Relaxed structures: YLuNi2In4

In YLuNi2In4, every Ni atom was replaced by Fe, Cu, Pt or Au. Each began in the structure of YLuNi2In4, and the atoms and the lattice relaxed within its symmetry.

YLuFe2In4 (Amm2), spin-polarized, relaxed in PBEsol:
{"group": "Amm2", "cell": {"a": 7.463, "b": 4.184, "c": 10.382}, "sites": [["Fe", "2a", 0, 0, 0.2126], ["Fe", "2b", 0.5, 0, 0.7875], ["In", "4c", 0.2019, 0, 0.641], ["In", "4c", 0.3012, 0, 0.3589], ["Lu", "2b", 0.5, 0, 0.0677], ["Y", "2a", 0, 0, 0.9324]]}

YLuFe2In4 (Amm2), spin-polarized, relaxed in HSE06:
{"group": "Amm2", "cell": {"a": 7.522, "b": 4.304, "c": 10.864}, "sites": [["Fe", "2a", 0, 0, 0.213], ["Fe", "2b", 0.5, 0, 0.7866], ["In", "4c", 0.1988, 0, 0.6357], ["In", "4c", 0.3031, 0, 0.3641], ["Lu", "2b", 0.5, 0, 0.0764], ["Y", "2a", 0, 0, 0.9245]]}

YLuCu2In4 (Amm2), relaxed in PBEsol:
{"group": "Amm2", "cell": {"a": 7.165, "b": 4.336, "c": 10.534}, "sites": [["Cu", "2a", 0, 0, 0.2098], ["Cu", "2b", 0.5, 0, 0.7919], ["In", "4c", 0.2039, 0, 0.6367], ["In", "4c", 0.2982, 0, 0.3623], ["Lu", "2b", 0.5, 0, 0.0728], ["Y", "2a", 0, 0, 0.9275]]}

YLuCu2In4 (Amm2), relaxed in HSE06:
{"group": "Amm2", "cell": {"a": 7.245, "b": 4.405, "c": 10.703}, "sites": [["Cu", "2a", 0, 0, 0.2102], ["Cu", "2b", 0.5, 0, 0.7915], ["In", "4c", 0.2031, 0, 0.636], ["In", "4c", 0.2986, 0, 0.3632], ["Lu", "2b", 0.5, 0, 0.0734], ["Y", "2a", 0, 0, 0.9267]]}

YLuPt2In4 (Amm2), relaxed in PBEsol:
{"group": "Amm2", "cell": {"a": 7.515, "b": 4.363, "c": 10.351}, "sites": [["In", "4c", 0.2023, 0, 0.6361], ["In", "4c", 0.2997, 0, 0.3634], ["Lu", "2b", 0.5, 0, 0.074], ["Pt", "2a", 0, 0, 0.2137], ["Pt", "2b", 0.5, 0, 0.7869], ["Y", "2a", 0, 0, 0.9264]]}

YLuPt2In4 (Amm2), relaxed in HSE06:
{"group": "Amm2", "cell": {"a": 7.503, "b": 4.439, "c": 10.442}, "sites": [["In", "4c", 0.2012, 0, 0.6374], ["In", "4c", 0.3001, 0, 0.362], ["Lu", "2b", 0.5, 0, 0.0743], ["Pt", "2a", 0, 0, 0.2119], ["Pt", "2b", 0.5, 0, 0.7892], ["Y", "2a", 0, 0, 0.9257]]}

YLuAu2In4 (Amm2), relaxed in PBEsol:
{"group": "Amm2", "cell": {"a": 7.332, "b": 4.495, "c": 10.709}, "sites": [["Au", "2a", 0, 0, 0.2072], ["Au", "2b", 0.5, 0, 0.7942], ["In", "4c", 0.2048, 0, 0.6293], ["In", "4c", 0.297, 0, 0.37], ["Lu", "2b", 0.5, 0, 0.0784], ["Y", "2a", 0, 0, 0.9217]]}

YLuAu2In4 (Amm2), relaxed in HSE06:
{"group": "Amm2", "cell": {"a": 7.403, "b": 4.543, "c": 10.811}, "sites": [["Au", "2a", 0, 0, 0.209], ["Au", "2b", 0.5, 0, 0.7921], ["In", "4c", 0.2031, 0, 0.6293], ["In", "4c", 0.2981, 0, 0.3703], ["Lu", "2b", 0.5, 0, 0.0779], ["Y", "2a", 0, 0, 0.9218]]}

YLuAu2In4 (Amm2), held on the lattice of YLuNi2In4, relaxed in r2SCAN:
{"group": "Amm2", "cell": {"a": 7.31, "b": 4.276, "c": 10.347}, "sites": [["Au", "2a", 0, 0, 0.2145], ["Au", "2b", 0.5, 0, 0.786], ["In", "4c", 0.2024, 0, 0.6284], ["In", "4c", 0.2998, 0, 0.3712], ["Lu", "2b", 0.5, 0, 0.075], ["Y", "2a", 0, 0, 0.9252]]}

YLuAu2In4 (Amm2), held on the lattice of YLuNi2In4, relaxed in PBEsol:
{"group": "Amm2", "cell": {"a": 7.268, "b": 4.242, "c": 10.239}, "sites": [["Au", "2a", 0, 0, 0.2139], ["Au", "2b", 0.5, 0, 0.7865], ["In", "4c", 0.2025, 0, 0.6284], ["In", "4c", 0.2993, 0, 0.3713], ["Lu", "2b", 0.5, 0, 0.0754], ["Y", "2a", 0, 0, 0.9248]]}

YLuAu2In4 (Amm2), held on the lattice of YLuNi2In4, relaxed in HSE06:
{"group": "Amm2", "cell": {"a": 7.268, "b": 4.333, "c": 10.334}, "sites": [["Au", "2a", 0, 0, 0.2121], ["Au", "2b", 0.5, 0, 0.7884], ["In", "4c", 0.2019, 0, 0.6286], ["In", "4c", 0.2994, 0, 0.3712], ["Lu", "2b", 0.5, 0, 0.0772], ["Y", "2a", 0, 0, 0.9228]]}
